Crystal record: TaW4Mo (Cmm2)

The starting structure is that of W (Im-3m), with 1/6 of the W replaced by Mo and 1/6 of the W replaced by Ta in one ordered arrangement.

How was it computed?
Structure relaxed by r2SCAN in our DFT code. Relaxed separately: PBEsol (our DFT code).

Computing times, on virtual CPUs of a shared AMD EPYC server
Method | k-points | One run
r2SCAN (our DFT code) | 14×14×3 | 66 s on 1 CPU
PBEsol (our DFT code) | 14×14×3 | 53 s on 1 CPU
SCAN (GPAW) | 14×14×3 | not given
HSE06 (our DFT code) | 11×11×3 | 77 s on 4 CPUs
PBEsol+DMFT (w2dynamics) | 14×14×2 | not given
One run is the wall time to compute the 6-atom cell from scratch, at fixed geometry with those k-points, plus any analysis of its bands, orbitals and charges, which differs between methods. DMFT's k-points and times are for primitive cells, which can have fewer atoms, and one run covers its bands and all the iterations of its loop.

The plasma energy is the unscreened one, from the bands' slopes on the Fermi surface, which was sampled on a fine grid of its own, and not on the k-mesh. It is not the plasmon's energy, which is shifted by transitions between bands. Among metals that have been measured, Drude fits to optical data mostly come within 10% of such values for simple and noble metals. They are up to about 40% lower for transition metals and their compounds, and lower still for strongly correlated ones. The mean over directions is a root mean square. Spin-orbit coupling can matter with Ta and W: in tests on metals with 5d elements, it lowered the plasma energy by 5% typically and 17% at most. The resistivity is only the part that phonons cause in a perfect, ordered crystal, by the Boltzmann equation with harmonic phonons and no thermal expansion. In tests, half of 74 compounds measured 1.1 to 2 times r2SCAN's value, or 1.2 to 2.1 times PBEsol's, in part from their defects. A quarter measured more, carbides often several times as much, and a few about a third less than was computed. Spin-orbit coupling is left out, and can matter with Ta or W: in tests with Ta, W, Re, Ir and Pt, leaving it out put the resistivity 4 to 36% low. The mean over directions is the inverse of the mean conductivity, and is near a polycrystal's value.

Where are the atoms?
data_TaW4Mo
_symmetry_space_group_name_H-M 'Cmm2'
_symmetry_Int_Tables_number 35
_cell_length_a 3.181
_cell_length_b 4.515
_cell_length_c 13.487
_cell_angle_alpha 90
_cell_angle_beta 90
_cell_angle_gamma 90
loop_
_atom_site_label
_atom_site_fract_x
_atom_site_fract_y
_atom_site_fract_z
Mo1 0 0 0.6708
Ta1 0 0.5 0.5007
W1 0 0 0.9996
W2 0 0.5 0.8344
W3 0 0 0.3294
W4 0 0.5 0.165

What does the calculation predict?
Method | Formation energy (eV/atom) | Volume per atom (Å³) | Resistivity from phonons at 300 K (mean over directions), in μΩ cm | Drude plasma energy (mean over directions), in eV
r2SCAN | −0.045 | 16.14 | 6.08 | 6.47
PBEsol | −0.047 | 15.90 | 5.78 | 6.76

It has no band gap in r2SCAN. It has none in HSE06 either. VdW-DF2 in the program VASP disagrees on the volume per atom, giving 17.34 Å³. Dynamical mean-field theory (PBEsol+DMFT in w2dynamics; U = 3.2 eV and J = 0.53 eV on Mo d) describes the paramagnet at 600 K. Such results depend on U and J. The paramagnet is a Fermi liquid. It has a mass enhancement of 1.0 and no large unscreened d moment.

What is known of its stability?
At 0 K, r2SCAN finds no imaginary vibration in a supercell of 300 atoms.